Relaxed structures: As

In pure As, every As atom was replaced by P, Ga, Sb or Bi. Each began in the structure of As, and the atoms and the lattice relaxed within its symmetry.

Ga (Fmmm), unstable to distortion according to a learned potential, relaxed in PBE+D3(BJ):
{"group": "Fmmm", "cell": {"a": 3.871, "b": 3.906, "c": 9.837}, "sites": [["Ga", "8i", 0, 0, 0.1362]]}

Sb (Cmce), unstable to distortion according to a learned potential, relaxed in PBE+D3(BJ):
{"group": "Cmce", "cell": {"a": 4.324, "b": 11.981, "c": 4.586}, "sites": [["Sb", "8f", 0, 0.1192, 0.9633]]}

Bi (Fmmm), relaxed in PBE+D3(BJ):
{"group": "Fmmm", "cell": {"a": 4.505, "b": 4.661, "c": 12.45}, "sites": [["Bi", "8i", 0, 0, 0.1242]]}
